Relaxed structures from a DFT study of interstitial Ru in As2Te3 (C2/m)

They can include metastable forms and reference structures, such as a clean host or a free molecule. Learned potentials proposed many of the starting structures, and made any amorphous part.

A periodic cell (As40RuTe60, charge +2), relaxed in r2SCAN+rVV10:
101
Lattice="-14.6132 0 -0.0479 -6.4507 10.0542 -9.9761 -6.4507 -10.0542 -9.9761" pbc="T T T"
Te -14.819 -0.001 -19.615
As -17.389 0.031 -18.495
Te -12.652 -2 -17.088
Te -19.955 0.026 -17.047
Te -12.633 2.059 -17.019
Te -16.412 -2.001 -16.595
Te -23.757 0.022 -16.635
Te -16.508 2.015 -16.517
As -11.605 -4.022 -15.576
As -11.593 0.029 -15.563
As -18.821 -2.039 -15.504
As -18.967 2.035 -15.539
As -11.472 4.122 -15.453
As -15.134 -4.028 -14.404
As -22.387 -2.001 -14.398
As -15.067 0.017 -14.361
As -22.442 2.03 -14.432
As -15.037 4.04 -14.351
Te -17.589 -4.026 -13.406
Te -10.223 6.038 -13.423
Te -10.219 -6.026 -13.32
Te -10.218 -2.029 -13.32
Te -17.506 -0.017 -13.294
Te -10.251 1.998 -13.315
Te -17.478 4.016 -13.312
Te -14.037 -6.021 -12.863
Te -21.313 -4.031 -12.902
Te -14.039 -2.029 -12.86
Te -21.341 -0.01 -12.877
Te -21.279 3.966 -12.877
Te -13.988 1.994 -12.81
Te -13.965 6.034 -12.818
As -9.299 -4.03 -11.454
As -9.321 -8.059 -11.402
As -16.633 -6.148 -11.404
As -16.617 -1.889 -11.397
As -9.311 0.008 -11.408
As -16.565 2.072 -11.37
As -16.596 6.039 -11.389
As -9.332 3.988 -11.321
As -9.328 8.078 -11.313
Te -19.218 -6.067 -10.408
Te -19.219 -1.98 -10.418
Te -19.169 2.04 -10.362
Te -11.852 -7.997 -10.27
Te -11.835 -4.03 -10.324
Te -11.855 -0.051 -10.282
Te -11.863 4.012 -10.281
Te -19.145 6.033 -10.34
Te -11.861 8.053 -10.274
Te -8.322 -6.05 -9.657
Te -8.324 -1.997 -9.659
Te -15.662 -8.037 -9.647
Te -15.661 0.002 -9.645
Te -8.373 2.011 -9.647
Te -15.64 4.036 -9.628
Te -8.361 6.03 -9.627
Te -15.638 8.038 -9.624
Te -15.715 -4.024 -9.488
As -18.359 -3.996 -8.782
As -18.272 -8.104 -8.666
As -18.275 0.082 -8.677
As -10.789 -5.991 -8.62
As -10.795 -2.044 -8.631
As -18.202 4.053 -8.573
As -18.202 8.026 -8.572
As -10.948 1.977 -8.527
As -10.894 6.033 -8.529
Te -13.513 -5.819 -7.075
Te -13.518 -2.226 -7.074
Te -6.19 -0.047 -7.052
Te -13.513 1.993 -7.08
Te -6.204 4.012 -7.118
Te -6.224 -4.024 -6.989
Te -13.474 6.036 -7.047
Te -17.213 -6.094 -6.681
Ru -15.578 -4.023 -6.678
Te -17.229 -1.963 -6.711
Te -17.312 1.981 -6.666
Te -17.313 6.03 -6.661
Te -9.798 -4.019 -6.583
Te -10.078 -0.007 -6.55
Te -9.963 4.008 -6.622
As -12.536 -0.013 -5.569
As -5.148 1.982 -5.593
As -12.201 -4.016 -5.513
As -5.028 -2.109 -5.489
As -12.365 4.062 -5.524
As -8.586 -2.029 -4.372
As -15.988 -0.011 -4.441
As -8.618 1.995 -4.383
As -15.937 4.002 -4.423
As -15.828 -4.02 -4.319
Te -11.027 -2.001 -3.336
Te -3.802 0.01 -3.335
Te -11.062 2.021 -3.318
Te -14.826 -1.955 -2.895
Te -14.888 2.008 -2.899
Te -7.537 0.018 -2.835
As -10.11 -0.049 -1.388
Te -12.714 -0.023 -0.378

A periodic cell (As40RuTe60, charge +4), relaxed in r2SCAN+rVV10:
101
Lattice="-14.6132 0 -0.0479 -6.4507 10.0542 -9.9761 -6.4507 -10.0542 -9.9761" pbc="T T T"
Te -14.811 0.058 -19.589
As -17.368 0.007 -18.551
Te -12.72 -1.996 -17.076
Te -19.985 -0.025 -17.126
Te -12.724 2.101 -17.098
Te -23.846 0.131 -16.782
Te -16.442 -2.029 -16.602
Te -16.467 2 -16.582
As -11.612 -4.017 -15.569
As -18.918 -2.033 -15.634
As -11.659 0.035 -15.604
As -18.933 1.979 -15.599
As -11.583 4.051 -15.606
As -15.094 -4.04 -14.488
As -15.172 -0.005 -14.48
As -22.461 -1.999 -14.442
As -15.137 3.996 -14.382
As -22.31 2.043 -14.269
Te -10.317 -1.989 -13.468
Te -10.292 -6.067 -13.39
Te -17.481 -4.039 -13.374
Te -10.2 2.049 -13.355
Te -17.562 -0.058 -13.331
Te -17.571 3.959 -13.313
Te -10.198 6.059 -13.27
Te -21.407 -4.025 -12.988
Te -14.065 -2.006 -12.922
Te -21.36 -0.086 -12.872
Te -14.064 1.969 -12.878
Te -14.063 6.003 -12.855
Te -14.096 -6.046 -12.841
Te -21.285 3.937 -12.714
As -16.526 -6.005 -11.458
As -16.565 -2.046 -11.545
As -16.576 1.997 -11.469
As -9.316 -8.047 -11.351
As -9.374 -4.043 -11.416
As -9.358 0.022 -11.377
As -9.286 4.028 -11.377
As -16.605 5.997 -11.438
As -9.314 8.045 -11.347
Te -19.385 -2.332 -10.447
Te -19.196 5.977 -10.37
Te -11.884 -8.05 -10.287
Te -19.219 -5.291 -10.335
Te -11.881 -4.018 -10.276
Te -11.885 -0.028 -10.272
Te -19.161 1.769 -10.315
Te -11.875 3.993 -10.311
Te -11.862 8.041 -10.314
Te -15.646 -8.097 -9.701
Te -15.378 -4.027 -9.712
Te -8.352 -2.028 -9.744
Te -15.484 -0.018 -9.725
Te -15.676 3.999 -9.686
Te -15.702 8.027 -9.701
Te -8.388 -5.944 -9.641
Te -8.381 1.947 -9.64
Te -8.351 6.012 -9.619
As -18.193 -8.193 -8.697
As -18.266 7.984 -8.688
As -10.932 -6.038 -8.574
As -10.869 -2.026 -8.556
As -17.872 0.124 -8.621
As -10.931 2.01 -8.584
As -18.232 4.048 -8.649
As -10.917 6.006 -8.608
As -17.677 -4.087 -8.427
Ru -18.914 -2.005 -7.846
Te -13.532 6.021 -7.17
Te -13.533 -6.042 -7.097
Te -6.188 -3.858 -7.072
Te -13.41 -2.013 -7.086
Te -6.222 -0.156 -7.122
Te -13.517 1.983 -7.096
Te -6.233 3.962 -7.104
Te -17.362 6.001 -6.756
Te -17.284 1.92 -6.685
Te -17.252 -5.983 -6.604
Te -9.979 -4.05 -6.605
Te -9.955 -0.002 -6.593
Te -10 4.012 -6.639
Te -16.668 -1.955 -6.411
As -12.407 -4.049 -5.564
As -5.131 1.985 -5.633
As -12.466 4.02 -5.646
As -12.381 0.009 -5.544
As -5.19 -1.977 -5.427
As -15.933 -3.944 -4.385
As -8.704 -2.041 -4.426
As -8.726 1.972 -4.449
As -15.97 3.951 -4.39
As -15.882 0.01 -4.303
Te -11.132 -2.038 -3.372
Te -3.734 0.017 -3.287
Te -11.133 2.048 -3.349
Te -7.625 -0.016 -2.908
Te -14.846 -1.996 -2.821
Te -14.854 2.149 -2.742
As -10.169 -0.038 -1.498
Te -12.75 0.016 -0.426

A periodic cell (As40RuTe60), relaxed in r2SCAN+rVV10:
101
Lattice="-14.6132 0 -0.0479 -6.4507 10.0542 -9.9761 -6.4507 -10.0542 -9.9761" pbc="T T T"
Te -14.798 -0.01 -19.689
As -17.359 0.038 -18.596
Te -12.655 -1.99 -17.089
Te -19.94 0.021 -17.115
Te -12.627 2.048 -17.139
Te -16.402 -1.98 -16.601
Te -23.752 0.034 -16.646
Te -16.402 1.998 -16.625
As -11.566 -3.998 -15.571
As -18.841 -1.984 -15.575
As -11.606 0.041 -15.608
As -18.863 2.038 -15.625
As -11.488 3.97 -15.489
As -15.114 -3.978 -14.383
As -15.09 4.054 -14.398
As -22.359 -1.997 -14.348
As -15.062 0.027 -14.343
As -22.356 2.032 -14.305
Te -10.147 6.085 -13.616
Te -10.187 -6.015 -13.337
Te -17.544 -3.976 -13.35
Te -10.208 -1.988 -13.306
Te -17.511 0.022 -13.302
Te -17.533 4.02 -13.34
Te -10.208 1.973 -13.248
Te -13.978 2.045 -12.865
Te -13.985 6.043 -12.89
Te -14.052 -5.976 -12.802
Te -21.295 -3.98 -12.839
Te -14.008 -1.991 -12.835
Te -21.278 -0.024 -12.834
Te -21.248 3.958 -12.761
As -9.268 -8.077 -11.524
As -16.592 -6.031 -11.383
As -16.598 -1.92 -11.409
As -9.312 -0.009 -11.395
As -16.567 2.042 -11.382
As -16.626 6.048 -11.431
As -9.285 8.099 -11.396
As -9.273 -4.006 -11.349
As -9.305 3.973 -11.346
Te -11.855 -8.018 -10.333
Te -19.22 -5.997 -10.315
Te -11.825 -3.985 -10.257
Te -19.16 -1.936 -10.325
Te -11.823 -0.008 -10.271
Te -19.09 1.966 -10.264
Te -11.843 4.039 -10.291
Te -19.146 6.036 -10.327
Te -11.84 8.048 -10.333
Te -15.633 -8.03 -9.677
Te -8.35 -6.074 -9.681
Te -8.271 -2.001 -9.667
Te -15.56 0.049 -9.675
Te -8.352 2.074 -9.664
Te -15.636 4.063 -9.664
Te -15.655 8.067 -9.678
Te -15.728 -3.991 -9.569
Te -8.333 6.056 -9.642
As -18.308 -3.987 -8.801
As -18.174 -8.068 -8.579
As -10.855 -6.056 -8.608
As -18.174 4.058 -8.594
As -10.855 6.072 -8.567
As -18.183 8.06 -8.595
As -10.799 -2.003 -8.531
As -18.05 0.038 -8.477
As -10.901 2.042 -8.547
Te -6.683 -3.992 -7.198
Te -6.149 0.062 -7.228
Te -13.495 -6.013 -7.13
Te -13.362 -1.949 -7.144
Te -13.46 2.033 -7.088
Te -6.183 4.032 -7.091
Te -13.486 6.073 -7.094
Te -17.288 6.07 -6.656
Te -16.84 -2.065 -6.592
Te -9.874 0.065 -6.627
Te -17.253 2.03 -6.63
Te -9.954 4.06 -6.608
Te -17.163 -6.114 -6.52
Te -9.978 -4.028 -6.532
Ru -4.168 -3.869 -6.362
As -5.773 -2.099 -5.653
As -12.456 -4.005 -5.583
As -12.322 0.033 -5.593
As -5.112 2.004 -5.598
As -12.391 4.078 -5.575
As -16.083 -0.241 -4.624
As -15.736 -4.088 -4.386
As -8.647 -1.999 -4.402
As -8.664 2.043 -4.362
As -15.851 4.025 -4.343
Te -11.107 -1.979 -3.355
Te -3.814 -0.059 -3.392
Te -11.112 2.059 -3.328
Te -14.841 -2 -2.926
Te -7.581 0.029 -2.869
Te -14.845 2.067 -2.851
As -10.178 0.003 -1.44
Te -12.714 0.035 -0.349

A periodic cell (As40RuTe60, charge -2), relaxed in r2SCAN+rVV10:
101
Lattice="-14.6132 0 -0.0479 -6.4507 10.0542 -9.9761 -6.4507 -10.0542 -9.9761" pbc="T T T"
Te -14.827 -0.023 -19.685
As -17.371 0.024 -18.585
Te -12.686 -2.003 -17.112
Te -19.965 0.009 -17.097
Te -12.704 1.981 -17.123
Te -16.447 -2.009 -16.602
Te -23.779 0.009 -16.638
Te -16.417 1.978 -16.617
As -11.617 -4.009 -15.6
As -18.89 -2.002 -15.602
As -11.618 0.008 -15.612
As -11.635 3.997 -15.578
As -18.843 1.981 -15.542
As -22.444 -2.006 -14.444
As -15.139 -3.99 -14.302
As -15.142 -0.035 -14.298
As -22.351 2.04 -14.338
As -15.046 3.977 -14.336
Te -10.312 6.077 -13.516
Te -17.525 3.999 -13.388
Te -10.232 -6.015 -13.326
Te -17.599 -4.009 -13.303
Te -10.256 -2.006 -13.294
Te -17.606 -0.021 -13.311
Te -10.22 1.997 -13.325
Te -21.336 -3.98 -12.918
Te -21.326 -0.037 -12.909
Te -14.015 -5.988 -12.825
Te -14.038 -2.01 -12.79
Te -14.019 1.962 -12.811
Te -21.303 3.943 -12.811
Te -14.005 5.991 -12.789
As -9.246 -7.953 -11.382
As -16.715 -5.985 -11.359
As -9.327 -3.975 -11.403
As -9.328 -0.049 -11.39
As -9.256 3.928 -11.381
As -16.64 6.017 -11.399
As -9.323 8.042 -11.431
As -16.734 1.956 -11.348
As -16.703 -2.017 -11.208
Te -19.261 -6.187 -10.484
Te -19.275 2.147 -10.462
Te -19.197 6.085 -10.373
Te -11.869 8.043 -10.357
Te -11.875 -8.011 -10.297
Te -11.851 -3.985 -10.255
Te -11.85 -0.036 -10.252
Te -11.872 3.988 -10.295
Te -19.281 -2.011 -10.23
Te -15.713 -8.038 -9.669
Te -8.358 -6.062 -9.664
Te -8.256 -2.011 -9.709
Te -8.362 2.043 -9.653
Te -15.726 4.011 -9.667
Te -8.377 6.063 -9.702
Te -15.672 8.041 -9.67
Te -15.714 -4.022 -9.572
Te -15.713 0.001 -9.571
As -18.307 -8.044 -8.713
As -18.317 4.026 -8.703
As -10.915 6.025 -8.608
As -18.204 8.049 -8.583
As -10.921 -6.04 -8.548
As -18.299 -4.093 -8.474
As -10.81 -2.017 -8.498
As -18.273 0.074 -8.453
As -10.921 2.022 -8.543
Ru -19.013 -2.004 -7.376
Te -6.308 -4.091 -7.082
Te -13.259 -2.011 -7.099
Te -6.315 0.062 -7.057
Te -13.468 1.997 -7.052
Te -6.261 4.061 -7.124
Te -13.521 6.035 -7.122
Te -13.459 -6.013 -7.046
Te -17.347 -6.05 -6.674
Te -17.342 2.036 -6.661
Te -17.331 6.027 -6.659
Te -9.864 -4.058 -6.624
Te -16.572 -2.027 -6.608
Te -9.87 0.034 -6.619
Te -9.976 4.056 -6.63
As -5.184 2.043 -5.592
As -12.411 4.063 -5.574
As -12.266 -4.051 -5.504
As -12.28 0.032 -5.513
As -5.187 -2.005 -5.072
As -16.041 -0.111 -4.656
As -16.047 -3.947 -4.644
As -8.542 -2.018 -4.356
As -8.602 2.041 -4.377
As -15.914 3.991 -4.372
Te -3.855 -0.057 -3.546
Te -11.027 -2.014 -3.425
Te -11.071 2.026 -3.408
Te -14.904 -2.024 -3.063
Te -7.556 0.035 -2.821
Te -14.865 2.087 -2.848
As -10.185 0.017 -1.429
Te -12.742 -0.058 -0.401

A periodic cell (As40RuTe60, charge +1, atomic moments summing to 0.7 μB), relaxed in r2SCAN+rVV10:
101
Lattice="-14.6132 0 -0.0479 -6.4507 10.0542 -9.9761 -6.4507 -10.0542 -9.9761" pbc="T T T"
Te -14.831 -0.001 -19.667
As -17.395 0.039 -18.571
Te -12.665 -1.987 -17.083
Te -19.962 0.025 -17.099
Te -12.627 2.056 -17.112
Te -16.432 -1.978 -16.597
Te -23.756 0.04 -16.641
Te -16.422 2.002 -16.624
As -11.583 -3.994 -15.567
As -18.869 -1.985 -15.56
As -11.606 0.036 -15.593
As -18.879 2.041 -15.611
As -11.44 3.942 -15.465
As -15.137 -3.983 -14.401
As -15.082 0.029 -14.355
As -15.1 4.05 -14.392
As -22.39 -1.995 -14.347
As -22.364 2.043 -14.277
Te -10.141 6.101 -13.636
Te -17.563 -3.975 -13.354
Te -10.218 -6.007 -13.325
Te -10.232 -1.987 -13.306
Te -17.527 0.025 -13.303
Te -17.544 4.021 -13.342
Te -10.222 1.974 -13.238
Te -13.997 2.044 -12.862
Te -13.997 6.05 -12.896
Te -14.076 -5.987 -12.828
Te -21.323 -3.984 -12.834
Te -14.029 -1.991 -12.85
Te -21.309 -0.023 -12.819
Te -21.261 3.973 -12.736
As -9.327 -8.075 -11.5
As -16.605 -6.04 -11.405
As -9.302 -4.024 -11.359
As -16.604 -1.922 -11.431
As -9.353 0.004 -11.391
As -16.576 2.054 -11.387
As -16.64 6.055 -11.421
As -9.315 8.108 -11.362
As -9.326 4.002 -11.312
Te -11.89 -8.02 -10.327
Te -19.229 -6.003 -10.32
Te -11.854 -3.996 -10.266
Te -19.172 -1.934 -10.338
Te -11.862 -0.004 -10.272
Te -19.11 1.976 -10.274
Te -11.873 4.049 -10.289
Te -19.159 6.039 -10.313
Te -11.867 8.055 -10.324
Te -15.652 -8.033 -9.691
Te -8.372 -6.081 -9.69
Te -15.583 0.048 -9.681
Te -8.385 2.079 -9.657
Te -15.648 4.069 -9.659
Te -15.67 8.07 -9.682
Te -15.73 -3.995 -9.588
Te -8.307 -2.002 -9.642
Te -8.364 6.06 -9.615
As -18.304 -3.986 -8.827
As -18.195 -8.073 -8.592
As -10.883 -6.056 -8.604
As -18.182 4.061 -8.583
As -10.901 6.074 -8.552
As -18.196 8.07 -8.586
As -10.841 -2.013 -8.542
As -18.077 0.055 -8.516
As -10.943 2.039 -8.543
Te -6.67 -3.926 -7.254
Te -6.172 0.074 -7.229
Te -13.507 -6.017 -7.131
Te -13.424 -1.972 -7.14
Te -13.496 2.034 -7.084
Te -6.201 4.036 -7.089
Te -13.515 6.074 -7.085
Te -17.302 6.07 -6.651
Te -9.992 -4.025 -6.554
Te -16.905 -2.024 -6.584
Te -9.924 0.058 -6.627
Te -17.275 2.026 -6.619
Te -9.993 4.061 -6.606
Te -17.16 -6.101 -6.523
Ru -4.168 -3.874 -6.379
As -5.797 -2.078 -5.659
As -12.472 -4.007 -5.593
As -12.373 0.024 -5.591
As -5.136 2.007 -5.598
As -12.427 4.075 -5.565
As -16.05 -0.182 -4.532
As -15.719 -4.059 -4.356
As -8.675 -2.001 -4.406
As -8.697 2.035 -4.386
As -15.893 4.028 -4.351
Te -11.132 -1.987 -3.358
Te -3.824 -0.057 -3.38
Te -11.14 2.052 -3.338
Te -14.842 -1.984 -2.872
Te -7.604 0.029 -2.888
Te -14.884 2.055 -2.859
As -10.191 -0.001 -1.446
Te -12.729 0.035 -0.347

A periodic cell (As20RuTe30, charge +2), relaxed in r2SCAN+rVV10:
51
Lattice="-0.8559 0 9.9521 7.3066 -10.0542 0.0239 7.3066 10.0542 0.0239" pbc="T T T"
Te 5.439 -1.989 0.305
Te 5.461 2.092 0.341
Te 12.741 -0.149 0.442
Te 5.346 6.057 0.378
Te 5.585 -6.207 0.51
As 2.837 -2.013 1.002
As 10.113 -4.036 1.414
As 10.138 -0.102 1.393
As 2.883 2.091 1.406
As 10.294 3.701 1.456
Te 7.39 -4.009 2.709
Te 7.577 -8.123 2.833
Te 7.472 0.018 2.762
Te 7.51 4.001 2.916
Te 7.599 8.073 2.977
Te 10.861 -1.994 3.414
Te 3.925 -0.046 3.419
Te 10.991 1.962 3.405
Te 3.589 4.069 3.361
Te 3.867 -4.031 3.618
As 8.398 -6.029 4.219
As 8.377 -2.039 4.231
As 8.49 1.965 4.334
As 1.434 -0.054 4.45
As 8.561 6.018 4.398
As 4.949 1.684 5.293
As 4.886 -5.76 5.433
As 5.041 -2.119 5.602
As 5.044 6.08 5.585
As 12.871 -0.01 5.77
Te 9.932 -4.034 6.64
Te 2.583 -1.857 6.624
Te 10.328 0.021 6.553
Te 2.667 1.999 6.579
Te 9.919 3.998 6.804
Ru 8.325 6.105 6.773
Te 6.135 -0.002 6.98
Te 6.302 4.237 6.961
Te 6.185 -4.051 7.081
Te 6.332 -8.07 7.237
Te 6.246 7.823 7.206
As 10.794 -2.119 8.547
As 3.65 0.162 8.497
As 11.145 1.753 8.618
As 3.736 4.108 8.566
As 3.884 -4.281 8.824
Te 8.443 5.943 9.484
Te 8.449 -6.066 9.585
Te 8.308 -1.989 9.568
Te 1.054 0.028 9.561
Te 8.432 1.962 9.625

A periodic cell (As40RuTe60, charge +2), relaxed in r2SCAN+rVV10:
101
Lattice="-14.6132 0 -0.0479 -6.4507 10.0542 -9.9761 -6.4507 -10.0542 -9.9761" pbc="T T T"
Te -14.805 -0.038 -19.616
As -17.322 0.025 -18.521
Te -12.61 -2.016 -17.056
Te -19.958 0.016 -17.079
Te -12.645 1.977 -17.069
Te -16.441 -2.015 -16.586
Te -16.443 2.014 -16.577
Te -23.703 -0.051 -16.55
As -11.522 -4.028 -15.565
As -18.888 -2.002 -15.582
As -18.881 2.031 -15.56
As -11.617 4.028 -15.555
As -11.571 0.004 -15.515
As -22.585 1.714 -14.683
As -15.196 4.117 -14.473
As -22.468 -2.157 -14.446
As -15.083 0.017 -14.357
As -15.062 -4.029 -14.347
Te -10.256 1.981 -13.355
Te -10.231 -6.065 -13.306
Te -17.508 -4.034 -13.326
Te -10.257 -2.055 -13.297
Te -17.52 0.034 -13.305
Te -10.357 6.036 -13.342
Ru -19.214 6.116 -13.279
Te -17.571 4.036 -13.205
Te -21.214 4.243 -13.058
Te -21.387 -0.047 -13.013
Te -21.339 -4.091 -12.908
Te -14.038 2.055 -12.909
Te -13.994 6.022 -12.936
Te -14.001 -6.037 -12.82
Te -14.026 -2.006 -12.829
As -9.267 -8.07 -11.403
As -16.594 -6.036 -11.4
As -9.312 -4.058 -11.384
As -16.625 -2.074 -11.435
As -9.27 -0.018 -11.442
As -9.244 4.043 -11.353
As -16.549 1.863 -11.316
As -9.407 7.999 -11.313
As -16.379 5.874 -11.239
Te -19.102 5.975 -10.504
Te -19.2 -2.038 -10.383
Te -19.153 2.008 -10.356
Te -11.831 -8.033 -10.295
Te -19.166 -6.074 -10.338
Te -11.847 -4.02 -10.295
Te -11.84 -0.008 -10.29
Te -11.779 4.015 -10.332
Te -11.874 8.071 -10.279
Te -15.679 -4.019 -9.653
Te -8.345 -2.014 -9.665
Te -8.31 2.026 -9.701
Te -15.623 -8.02 -9.628
Te -8.349 -6.052 -9.638
Te -15.651 -0.066 -9.633
Te -15.532 3.941 -9.572
Te -8.346 6.037 -9.624
Te -15.607 8.055 -9.617
As -18.263 7.986 -8.829
As -18.208 -7.983 -8.591
As -10.893 -6.044 -8.602
As -18.242 -4.02 -8.612
As -10.873 -1.96 -8.613
As -18.265 -0.097 -8.63
As -10.864 2.017 -8.583
As -18.126 3.817 -8.545
As -10.878 6.023 -8.509
Te -13.556 -6.056 -7.113
Te -6.241 -4.033 -7.111
Te -13.519 -1.937 -7.09
Te -6.217 0.006 -7.133
Te -13.445 2.024 -7.139
Te -6.145 4.01 -7.117
Te -13.499 6.045 -7.11
Te -17.344 -6.02 -6.667
Te -17.36 -2.003 -6.717
Te -17.302 1.971 -6.698
Te -9.921 0.015 -6.642
Te -9.974 4.037 -6.641
Te -17.236 6.012 -6.614
Te -9.998 -4.014 -6.503
As -12.535 -4 -5.666
As -5.16 -2.033 -5.591
As -12.33 0.011 -5.556
As -5.137 1.981 -5.589
As -12.42 4.015 -5.626
As -16.114 -4.004 -4.479
As -8.71 -2.075 -4.486
As -15.986 4.005 -4.458
As -15.777 -0.034 -4.403
As -8.592 1.986 -4.368
Te -11.124 -1.877 -3.363
Te -3.651 -0.005 -3.432
Te -11.038 2.002 -3.36
Te -14.843 -2.198 -2.899
Te -7.55 -0.046 -2.913
Te -14.838 1.985 -2.898
As -10.071 0.036 -1.357
Te -12.691 -0.007 -0.396

A periodic cell (As40RuTe60, charge +2), relaxed in r2SCAN+rVV10:
101
Lattice="-14.6132 0 -0.0479 -6.4507 10.0542 -9.9761 -6.4507 -10.0542 -9.9761" pbc="T T T"
Te -14.791 0.019 -19.651
As -17.347 0.028 -18.607
Te -19.957 -0.005 -17.16
Te -12.646 -2.002 -17.127
Te -12.653 2.072 -17.124
Te -16.419 -2.018 -16.659
Te -23.765 0.031 -16.721
Te -16.449 2.011 -16.663
As -18.867 -2.005 -15.656
As -18.897 2.009 -15.656
As -11.577 -4.02 -15.617
As -11.579 0.031 -15.621
As -11.564 4.075 -15.636
As -15.109 -4.023 -14.454
As -22.457 -2.017 -14.481
As -15.119 -0.043 -14.468
As -22.34 2.029 -14.361
As -15.093 4.007 -14.39
Te -10.228 -6.078 -13.406
Te -17.532 -4.022 -13.397
Te -10.288 -2.011 -13.43
Te -17.536 -0.015 -13.398
Te -10.22 2.054 -13.417
Te -17.535 3.983 -13.358
Te -10.188 6.048 -13.368
Te -14.02 -2.025 -12.965
Te -14.04 -6.021 -12.886
Te -21.367 -3.996 -12.947
Te -21.366 -0.042 -12.938
Te -14.038 1.963 -12.894
Te -14.026 6.011 -12.876
Te -21.276 3.908 -12.771
As -16.706 -2.034 -11.557
As -16.549 -6.055 -11.484
As -9.359 -4.031 -11.457
As -16.556 2.002 -11.494
As -9.256 -8.047 -11.411
As -9.341 -0.011 -11.443
As -9.273 4.002 -11.423
As -16.609 6.021 -11.44
As -9.298 8.026 -11.408
Te -19.312 -2.038 -10.532
Te -11.86 -8.036 -10.352
Te -11.862 4.002 -10.353
Te -19.169 5.996 -10.373
Te -11.842 8.045 -10.369
Te -19.146 -5.866 -10.321
Te -11.871 -3.998 -10.323
Te -11.866 -0.023 -10.321
Te -19.143 1.844 -10.336
Te -15.525 -3.999 -9.767
Te -8.317 -2.012 -9.796
Te -15.513 -0.037 -9.779
Te -15.659 -8.038 -9.719
Te -8.378 -6 -9.692
Te -8.371 1.974 -9.699
Te -15.651 4.007 -9.732
Te -8.345 6 -9.677
Te -15.655 8.044 -9.72
As -18.23 -8.044 -8.698
As -17.897 0.124 -8.67
As -18.214 4.042 -8.693
As -10.915 -6.043 -8.63
As -17.905 -4.145 -8.644
As -10.832 -2.01 -8.611
As -10.912 2.028 -8.624
As -10.904 6.021 -8.642
As -18.191 8.058 -8.617
Ru -18.922 -1.999 -7.818
Te -13.512 6.047 -7.191
Te -13.508 -6.007 -7.141
Te -6.217 -3.878 -7.134
Te -13.36 -2.012 -7.149
Te -6.199 -0.131 -7.139
Te -13.5 1.979 -7.14
Te -6.191 3.972 -7.149
Te -17.276 -5.966 -6.712
Te -9.931 -4.04 -6.675
Te -9.923 0.008 -6.664
Te -17.257 1.927 -6.732
Te -9.997 4.015 -6.693
Te -17.314 5.997 -6.742
Te -16.614 -2.008 -6.545
As -5.075 1.992 -5.664
As -12.444 4.038 -5.694
As -12.346 -4.034 -5.626
As -12.345 0.02 -5.611
As -5.204 -1.985 -5.441
As -15.919 -3.983 -4.477
As -15.899 -0.073 -4.466
As -8.663 -2.031 -4.425
As -8.678 1.998 -4.438
As -15.898 3.985 -4.38
Te -11.092 -2.012 -3.393
Te -3.722 -0.031 -3.407
Te -11.099 2.042 -3.384
Te -14.84 -2.038 -2.929
Te -7.581 -0.003 -2.928
Te -14.82 2.117 -2.793
As -10.158 -0.015 -1.476
Te -12.714 0.032 -0.4

A periodic cell (As20RuTe30, charge +2), relaxed in r2SCAN+rVV10:
51
Lattice="-0.8559 0 9.9521 7.3066 -10.0542 0.0239 7.3066 10.0542 0.0239" pbc="T T T"
Ru 7.307 -4.021 0.026
Te 5.437 -5.953 0.235
Te 5.43 -2.094 0.235
Te 12.689 0.021 0.382
Te 5.387 1.994 0.353
Te 5.459 6.033 0.381
As 2.9 -2.111 1.431
As 10.193 0.137 1.489
As 2.891 1.873 1.465
As 10.219 4.126 1.463
As 10.364 -4.024 1.564
Te 7.468 -8.088 2.696
Te 7.384 -4.024 2.68
Te 7.465 0.041 2.699
Te 7.524 4.037 2.727
Te 7.526 8.028 2.73
Te 3.642 -4.019 3.372
Te 3.65 -0.01 3.37
Te 10.959 2.021 3.392
Te 10.991 -1.969 3.507
Te 3.685 3.981 3.477
As 8.471 -6.09 4.154
As 8.47 -1.959 4.157
As 1.144 -0.02 4.207
As 8.451 2.03 4.228
As 8.467 6.03 4.286
As 5.297 6.035 5.718
As 5.287 -1.958 5.846
As 12.62 -0.019 5.798
As 5.309 2.031 5.769
As 5.287 -6.09 5.851
Te 2.766 -1.966 6.496
Te 10.072 3.979 6.521
Te 10.119 -4.021 6.627
Te 10.112 -0.01 6.628
Te 2.804 2.019 6.608
Te 6.295 -8.089 7.309
Te 6.375 -4.022 7.322
Te 6.295 0.042 7.301
Te 6.231 4.036 7.277
Te 6.234 8.028 7.277
As 3.39 -4.022 8.435
As 3.571 0.138 8.517
As 10.87 1.868 8.539
As 3.542 4.125 8.54
As 10.845 -2.113 8.568
Te 1.07 0.021 9.619
Te 8.375 1.99 9.647
Te 8.294 6.031 9.618
Te 8.321 -5.95 9.765
Te 8.32 -2.087 9.765
